Relaxed structures: LaSbN2I2

In LaSbN2I2 at 4 GPa, every N atom was replaced by P or As. Each began in the structure of LaSbN2I2, and the atoms and the lattice relaxed at 4 GPa within its symmetry.

LaSbAs2I2 (Pmm2), at 4 GPa, relaxed in PBE+D3(BJ) (VASP):
{"group": "Pmm2", "cell": {"a": 5.161, "b": 5.168, "c": 6.464}, "sites": [["As", "1a", 0, 0, 0.7945], ["As", "1d", 0.5, 0.5, 0.2054], ["I", "1a", 0, 0, 0.3522], ["I", "1d", 0.5, 0.5, 0.6479], ["La", "1c", 0.5, 0, 0.0004], ["Sb", "1b", 0, 0.5, 0.9997]]}
